Relaxed structures: HfNbTi3C5

Films of HfNbTi3C5 with (110) faces were cut to different thicknesses. Each has the bulk's composition, and bare surfaces. The in-plane lattice was held at the bulk's, and all atoms relaxed.

The (110) surface of HfNbTi3C5 (I4mm), 4.4 Å film, relaxed in r2SCAN:
20
Lattice="4.4427 0 0 -2.2213 11.0325 0 0 0 15.2044" pbc="T T F"
C 0 0.069 6.484
C 2.221 2.24 6.516
C 0 4.402 6.52
C 2.221 6.541 6.522
C 0 8.815 6.471
Hf 2.221 8.788 6.477
Nb 2.221 0.058 6.603
Ti 0 2.27 6.59
Ti 2.221 4.404 6.599
Ti 0 6.542 6.607
Nb 0 0.058 8.601
Ti 2.221 2.27 8.614
Ti 0 4.404 8.606
Ti 2.221 6.542 8.597
C 2.221 0.069 8.72
C 0 2.24 8.688
C 2.221 4.402 8.684
C 0 6.541 8.683
Hf 0 8.788 8.727
C 2.221 8.815 8.734

The (110) surface of HfNbTi3C5 (I4mm), 4.4 Å film, relaxed in PBEsol:
20
Lattice="4.4094 0 0 -2.2047 10.9491 0 0 0 15.2044" pbc="T T F"
C 0 0.07 6.477
C 2.205 2.225 6.511
C 0 4.37 6.514
C 2.205 6.49 6.512
C 0 8.745 6.47
Hf 2.205 8.724 6.484
Nb 2.205 0.057 6.607
Ti 0 2.249 6.595
Ti 2.205 4.371 6.604
Ti 0 6.495 6.611
Nb 0 0.057 8.598
Ti 2.205 2.249 8.609
Ti 0 4.371 8.601
Ti 2.205 6.495 8.593
C 2.205 0.07 8.727
C 0 2.225 8.693
C 2.205 4.37 8.691
C 0 6.49 8.692
Hf 0 8.724 8.721
C 2.205 8.745 8.735

The (110) surface of HfNbTi3C5 (I4mm), 6.6 Å film, relaxed in r2SCAN:
30
Lattice="4.4427 0 0 -2.2213 11.0325 0 0 0 17.4088" pbc="T T F"
C 0 0.078 6.44
C 0 8.792 6.404
C 2.221 2.249 6.513
C 0 4.4 6.523
C 2.221 6.528 6.503
Hf 2.221 8.785 6.46
Nb 2.221 0.08 6.613
Ti 0 2.274 6.621
Ti 2.221 4.409 6.637
Ti 0 6.531 6.62
Nb 0 0.037 8.704
C 2.221 0.063 8.704
C 0 2.242 8.704
Ti 2.221 2.274 8.704
Ti 0 4.408 8.704
C 2.221 4.408 8.704
C 0 6.548 8.704
Ti 2.221 6.558 8.704
Hf 0 8.782 8.704
C 2.221 8.817 8.704
Nb 2.221 0.08 10.796
Ti 0 2.274 10.787
Ti 2.221 4.409 10.772
Ti 0 6.531 10.789
C 2.221 2.249 10.896
C 0 4.4 10.886
C 2.221 6.528 10.906
Hf 2.221 8.785 10.949
C 0 0.078 10.969
C 0 8.792 11.005

The (110) surface of HfNbTi3C5 (I4mm), 6.6 Å film, relaxed in PBEsol:
30
Lattice="4.4094 0 0 -2.2047 10.9491 0 0 0 17.4088" pbc="T T F"
C 0 8.728 6.409
C 0 0.077 6.45
C 2.205 2.235 6.522
C 0 4.367 6.533
C 2.205 6.479 6.511
Hf 2.205 8.722 6.477
Nb 2.205 0.073 6.623
Ti 0 2.252 6.634
Ti 2.205 4.374 6.649
Ti 0 6.487 6.634
Nb 0 0.036 8.704
C 2.205 0.063 8.704
C 0 2.225 8.704
Ti 2.205 2.253 8.704
Ti 0 4.374 8.704
C 2.205 4.375 8.704
C 0 6.497 8.704
Ti 2.205 6.511 8.704
Hf 0 8.718 8.704
C 2.205 8.747 8.704
Nb 2.205 0.073 10.785
Ti 0 2.252 10.775
Ti 2.205 4.374 10.76
Ti 0 6.487 10.775
C 2.205 2.235 10.887
C 0 4.367 10.876
C 2.205 6.479 10.898
Hf 2.205 8.722 10.932
C 0 0.077 10.959
C 0 8.728 10.999

The (110) surface of HfNbTi3C5 (I4mm), 8.8 Å film, relaxed in r2SCAN:
40
Lattice="4.4427 0 0 -2.2213 11.0325 0 0 0 19.6132" pbc="T T F"
C 0 0.088 6.442
C 0 8.806 6.378
Hf 2.221 8.786 6.432
C 2.221 2.251 6.52
C 0 4.399 6.533
C 2.221 6.522 6.493
Nb 2.221 0.09 6.587
Ti 0 2.275 6.638
Ti 2.221 4.406 6.647
Ti 0 6.515 6.617
C 2.221 8.809 8.648
Nb 0 0.045 8.724
C 2.221 0.062 8.659
C 0 2.244 8.712
Ti 2.221 2.278 8.743
Ti 0 4.409 8.743
C 2.221 4.406 8.718
C 0 6.545 8.702
Ti 2.221 6.55 8.719
Hf 0 8.773 8.69
Nb 2.221 0.045 10.889
C 2.221 2.244 10.902
Ti 0 2.278 10.87
C 0 4.406 10.895
Ti 2.221 4.409 10.871
C 2.221 6.545 10.911
Ti 0 6.55 10.895
Hf 2.221 8.773 10.924
C 0 0.062 10.954
C 0 8.809 10.965
Nb 0 0.09 13.026
Ti 2.221 2.275 12.976
Ti 0 4.406 12.966
Ti 2.221 6.515 12.996
C 0 2.251 13.093
C 2.221 4.399 13.08
C 0 6.522 13.12
C 2.221 0.088 13.171
Hf 0 8.786 13.181
C 2.221 8.806 13.235

The (110) surface of HfNbTi3C5 (I4mm), 8.8 Å film, relaxed in PBEsol:
40
Lattice="4.4094 0 0 -2.2047 10.9491 0 0 0 19.6132" pbc="T T F"
C 0 8.738 6.39
C 0 0.086 6.455
C 2.205 2.236 6.534
C 2.205 6.474 6.51
Hf 2.205 8.723 6.455
Nb 2.205 0.084 6.606
C 0 4.366 6.55
Ti 0 6.473 6.641
Ti 0 2.253 6.659
Ti 2.205 4.371 6.671
Nb 0 0.043 8.73
C 2.205 0.063 8.672
C 0 2.228 8.722
Ti 0 4.374 8.75
C 2.205 4.373 8.73
C 0 6.495 8.715
Ti 2.205 6.505 8.728
Hf 0 8.711 8.698
C 2.205 8.74 8.657
Ti 2.205 2.256 8.75
Nb 2.205 0.043 10.883
C 0 0.063 10.942
C 2.205 2.228 10.891
Ti 0 2.256 10.863
C 0 4.373 10.884
Ti 2.205 4.374 10.863
Ti 0 6.505 10.885
C 2.205 6.495 10.898
Hf 2.205 8.711 10.915
C 0 8.74 10.956
Ti 0 4.371 12.942
Nb 0 0.084 13.007
Ti 2.205 2.253 12.954
Ti 2.205 6.473 12.972
C 0 2.236 13.079
C 2.205 4.366 13.063
C 0 6.474 13.103
C 2.205 0.086 13.158
Hf 0 8.723 13.158
C 2.205 8.738 13.223
